Relaxed structures: TiTaAgAl3

One point defect at a time was put into TiTaAgAl3: Al vacancy (site 2 of 3); Ta vacancy; Ti-on-Ta antisite. The perfect cell has 36 atoms. Its lattice was held, and the atoms relaxed.

A neutral Al vacancy (site 2 of 3) in TiTaAgAl3 (Amm2), 36-atom cell, relaxed in PBE (VASP):
{"group": "Imm2", "cell": {"a": 8.315, "b": 11.956, "c": 11.974}, "sites": [["Ag", "2a", 0, 0, 0.583], ["Ag", "2b", 0, 0.5, 0.0784], ["Ag", "4d", 0, 0.1691, 0.0792], ["Ag", "4d", 0, 0.3398, 0.584], ["Al", "2a", 0, 0, 0.2496], ["Al", "2a", 0, 0, 0.9212], ["Al", "2b", 0, 0.5, 0.4256], ["Al", "4c", 0.2469, 0.5, 0.2466], ["Al", "4d", 0, 0.1683, 0.7499], ["Al", "4d", 0, 0.1685, 0.4247], ["Al", "4d", 0, 0.3308, 0.2491], ["Al", "4d", 0, 0.3363, 0.923], ["Al", "8e", 0.2432, 0.3373, 0.7475], ["Ta", "4c", 0.2442, 0, 0.0851], ["Ta", "8e", 0.2471, 0.1682, 0.5907], ["Ti", "4c", 0.2445, 0, 0.4118], ["Ti", "8e", 0.2491, 0.1667, 0.9082]]}

A neutral Ta vacancy in TiTaAgAl3 (Amm2), 36-atom cell, relaxed in PBE (VASP):
{"group": "Imm2", "cell": {"a": 8.315, "b": 11.956, "c": 11.974}, "sites": [["Ag", "4c", 0.2459, 0.5, 0.3326], ["Ag", "8e", 0.2384, 0.3404, 0.8312], ["Al", "2a", 0, 0, 0.0021], ["Al", "2b", 0, 0.5, 0.5029], ["Al", "4c", 0.2467, 0.5, 0.997], ["Al", "4c", 0.2482, 0.5, 0.6732], ["Al", "4d", 0, 0.1619, 0.4953], ["Al", "4d", 0, 0.3404, 0.989], ["Al", "8e", 0.2494, 0.3339, 0.1751], ["Al", "8e", 0.2497, 0.1697, 0.0003], ["Ta", "2a", 0, 0, 0.3369], ["Ta", "4d", 0, 0.163, 0.8418], ["Ta", "4d", 0, 0.3308, 0.3418], ["Ti", "2a", 0, 0, 0.6602], ["Ti", "2b", 0, 0.5, 0.159], ["Ti", "4d", 0, 0.1666, 0.1599], ["Ti", "4d", 0, 0.3235, 0.6553]]}

A neutral Ti-on-Ta antisite in TiTaAgAl3 (Amm2), 36-atom cell, relaxed in PBE (VASP):
{"group": "Imm2", "cell": {"a": 8.315, "b": 11.956, "c": 11.974}, "sites": [["Ag", "4c", 0.2492, 0, 0.3301], ["Ag", "8e", 0.2462, 0.1647, 0.8307], ["Al", "2a", 0, 0, 0.498], ["Al", "2b", 0, 0.5, 0.9985], ["Al", "4c", 0.249, 0, 0.6738], ["Al", "4c", 0.2494, 0, 0.9995], ["Al", "4d", 0, 0.1668, 0.9974], ["Al", "4d", 0, 0.3342, 0.4969], ["Al", "8e", 0.2496, 0.333, 0.9995], ["Al", "8e", 0.2499, 0.3331, 0.6746], ["Ta", "2b", 0, 0.5, 0.3401], ["Ta", "4d", 0, 0.1674, 0.3405], ["Ta", "4d", 0, 0.334, 0.8405], ["Ti", "2a", 0, 0, 0.1577], ["Ti", "2a", 0, 0, 0.8399], ["Ti", "2b", 0, 0.5, 0.6581], ["Ti", "4d", 0, 0.1686, 0.6563], ["Ti", "4d", 0, 0.334, 0.1594]]}
